Relaxed structures: CuGaW2O8

In CuGaW2O8, every Ga atom was replaced by Al, Sc or In. Each began in the structure of CuGaW2O8, and the atoms and the lattice relaxed within its symmetry.

CuAlW2O8 (P2), held on the lattice of CuGaW2O8, relaxed in PBEsol (VASP):
{"group": "P2", "cell": {"a": 4.602, "b": 5.636, "c": 4.938, "beta": 90.72}, "sites": [["Al", "1d", 0.5, 0.6543, 0.5], ["Cu", "1c", 0.5, 0.3328, 0], ["O", "2e", 0.2061, 0.1076, 0.1779], ["O", "2e", 0.2372, 0.8755, 0.674], ["O", "2e", 0.2647, 0.6348, 0.1752], ["O", "2e", 0.2661, 0.3874, 0.6362], ["W", "1a", 0, 0.8258, 0], ["W", "1b", 0, 0.1765, 0.5]]}
